Hexagonal Ba4GaGe7 from first principles

This crystal was built from BaSi2 (P6/mmm) by replacing Si by Ge, then replacing Ge by Ga, then replacing 87.5% of the Ga by Ge in an ordered pattern.

How was it computed?
The geometry is from r2SCAN (our DFT code, 500 eV cutoff) under symmetry constraints. Values from the hybrid HSE06 (our DFT code), PBEsol (our DFT code) and the hybrid HISS+SOC (our DFT code) follow a separate relaxation.

Computing times, on virtual CPUs of a shared AMD EPYC server
Method | k-points | One run
r2SCAN (our DFT code) | 6×4×4 | 96 s on 1 CPU
r2SCAN (GPAW) | 6×4×4 | not given
PBEsol (our DFT code) | 6×4×4 | 61 s on 1 CPU
OFR2 (VASP) | 6×4×4 | not given
r2SCAN+D3(BJ) (GPAW) | 6×4×4 | not given
HISS+SOC (our DFT code) | 6×4×4 | 5.1 min on 16 CPUs
HSE06 (our DFT code) | 6×4×4 | 85 s on 6 CPUs
One run is the wall time to compute the 12-atom cell from scratch, at fixed geometry with those k-points, plus any analysis of its bands, orbitals and charges, which differs between methods.

HSE06 tends to make a metal's bands too wide and its moments too large, so a GGA is often nearer to measurement. HISS+SOC tends to make a metal's bands too wide and its moments too large, so a GGA is often nearer to measurement. HISS is a doubly range-separated hybrid on PBE, with exact exchange only at middle range. The density of states is a broadened average over interpolated bands, and can be 20% or more from the value at the Fermi level itself.

Where are the atoms?
The crystal is hexagonal (P-6m2). Its primitive cell in POSCAR format:
Ba4GaGe7
1.0
0 0 -4.9669
4.4237 -7.6621 0
-4.4237 -7.6621 0
Ge Ga Ba
7 1 4
Direct
0.5 0.8315 0.837
0.5 0.8315 0.3315
0.5 0.3333 0.8333
0.5 0.337 0.3315
0.5 0.1659 0.6659
0.5 0.1659 0.1681
0.5 0.6681 0.6659
0.5 0.6667 0.1667
0 0.0076 0.9962
0 0 0.5
0 0.4962 0.9962
0 0.4962 0.5076

What does the calculation predict?
Property | r2SCAN | HSE06 | PBEsol | HISS+SOC
Formation energy (eV/atom) | −0.553 | −0.485 | −0.535 | n/a
Volume per atom (Å³) | 28.06 | 27.97 | 26.99 | 27.62
Density of states within 0.4 eV of E_F (states/eV per atom) | 0.51 | 0.46 | 0.53 | 0.44

It has no band gap in r2SCAN. It has none in HISS+SOC or HSE06 either.

What is known of its stability?
At 0 K, PBEsol finds it unstable, with imaginary vibration at the zone centre (down to 61i cm⁻¹).